Computed properties of Ba2MgCdZn2Se6 (C2/m)

Ba2MgCdZn2Se6 was derived from BaCaZnSe3 (Cmcm) by replacing 50% of the Ca by Mg in an ordered pattern, then replacing Ca by Cd.

Our DFT code relaxed the cell in r2SCAN, with our DFT code's soft PAW datasets, plane waves to 500 eV, Gaussian smearing of 0.02 eV. That geometry also served for the hybrid HSE06 (our DFT code). A copy was also relaxed with PBEsol (our DFT code) and the machine-learned potential PET-OMat-S.

Computing times, on virtual CPUs of a shared AMD EPYC server
Method | k-points | One run
r2SCAN (our DFT code) | 6×6×2 | 78 s on 1 CPU
PBEsol (our DFT code) | 6×6×2 | 55 s on 1 CPU
SCAN (VASP) | 6×6×2 | not given
DD-RSH-CAM (VASP) | 4×4×1 | not given
HSE06 (our DFT code) | 5×5×2 | 1.7 min on 4 CPUs
PET-OMat-S | n/a | under 1 s on 1 CPU
One run is the wall time to compute the 12-atom cell from scratch, at fixed geometry with those k-points, plus any analysis of its bands, orbitals and charges, which differs between methods. One run of DD-RSH-CAM (VASP) leaves out the run for its permittivity. Semilocal runs correct the energies, forces and stresses of HSE06 (our DFT code) for a coarse k-mesh, and a single run's time leaves them out.

The HSE06 k-mesh is coarse, which can put its gap about 0.05 eV off.

The crystal is monoclinic (C2/m). Its primitive cell in POSCAR format:
Ba2MgCdZn2Se6
1.0
2.0766 -7.0239 -0.1208
2.0766 7.0239 0.1208
0 0.1913 10.6934
Mg Cd Zn Se Ba
1 1 2 6 2
Direct
0 0 0
0 0 0.5
0.4694 0.5306 0.248
0.5306 0.4694 0.752
0.0699 0.9301 0.2446
0.9301 0.0699 0.7554
0.6296 0.3704 0.5697
0.3704 0.6296 0.4303
0.3729 0.6271 0.0541
0.6271 0.3729 0.9459
0.7525 0.2475 0.2344
0.2475 0.7525 0.7656

Mg has 6 Se at 2.76 to 2.81 Å; Cd has 6 Se at 2.84 to 2.94 Å.

Property | r2SCAN | HSE06 | PBEsol | PET-OMat-S
Band gap (eV) | 2.41 | 2.87 | 1.86 | n/a
Formation energy (eV/atom) | −1.407 | n/a | −1.188 | −1.176
Volume per atom (Å³) | 25.99 | n/a | 24.94 | 27.15
Mean static permittivity | 15.2 | n/a | 16.0 | n/a
Bulk modulus (GPa) | n/a | n/a | 32 | n/a
Harmonic-mean electron mass (m_e) | 0.408 | n/a | 0.380 | n/a

In r2SCAN the valence edge is mainly Se p.

At 0 K, r2SCAN finds no imaginary vibration at the zone centre, though PET-OMat-S finds almost no stiffness against one strain.